Computed properties of In3AlGa2Se6 (Cm)

This crystal was modelled from InGaSe2 (Cm; itself made from InSe by substitution) by replacing 33.3% of the Ga by Al in an ordered pattern.

The geometry is from PBE+D3(BJ) (our DFT code, 420 eV cutoff) under symmetry constraints. Single-point runs followed with the hybrid HSE06@PBE (GPAW). Values from the machine-learned potential MACE-MPA-0+D3(BJ) follow a separate relaxation.

Computing times, on virtual CPUs of a shared Intel Xeon (Granite Rapids) server
Method | k-points | One run
PBE+D3(BJ) (our DFT code) | 7×7×2 | 4.7 min on 1 CPU
r2SCAN+rVV10 (our DFT code) | 7×7×2 | 3.3 min on 2 CPUs
HSE06@PBE (GPAW) | 4×4×1 | not given
MACE-MPA-0+D3(BJ) | n/a | under 1 s on 1 CPU
One run is the wall time to compute the 12-atom cell from scratch, at fixed geometry with those k-points, plus any analysis of its bands, orbitals and charges, which differs between methods.

The HSE06@PBE k-mesh misses a band edge, which was reached by a step of 0.48 eV along the PBE+D3(BJ) bands.

The crystal is monoclinic (Cm). Its primitive cell in extended XYZ format, in Å:
12
Lattice="5.6233 -1.9798 0.0443 5.6233 1.9798 0.0443 -4.8769 0 13.0163" pbc="T T T"
Al 1.388 0 0.029
Ga 8.204 0 4.465
Ga 10 0 0.282
Se 2.972 0 11.816
Se -0.098 0 10.406
Se 4.809 0 7.101
Se 1.724 0 5.723
Se 6.434 0 2.707
Se 3.365 0 1.522
In 6.642 0 9.075
In -1.929 0 8.441
In -0.417 0 4.046

Property | Method and value
Band gap (eV) | PBE+D3(BJ) gives 0.95, HSE06@PBE gives 1.55
Formation energy (eV/atom) | PBE+D3(BJ) gives −0.488, MACE-MPA-0+D3(BJ) gives −0.504
Volume per atom (Å³) | PBE+D3(BJ) gives 24.22, MACE-MPA-0+D3(BJ) gives 25.53
Bulk modulus (GPa) | PBE+D3(BJ) gives 30, MACE-MPA-0+D3(BJ) gives 23

In PBE+D3(BJ) the gap is indirect; the valence edge is mainly Se p. Local-orbital PBEsol+D3(BJ) in the program SIESTA disagrees on the band gap, giving 0.51 eV.

At 0 K, PBE+D3(BJ) finds no imaginary vibration at the zone centre. Its PBE+D3(BJ) energy of mixing from InGaSe2 and InAlSe2 in the Cm structure is −4 meV/atom.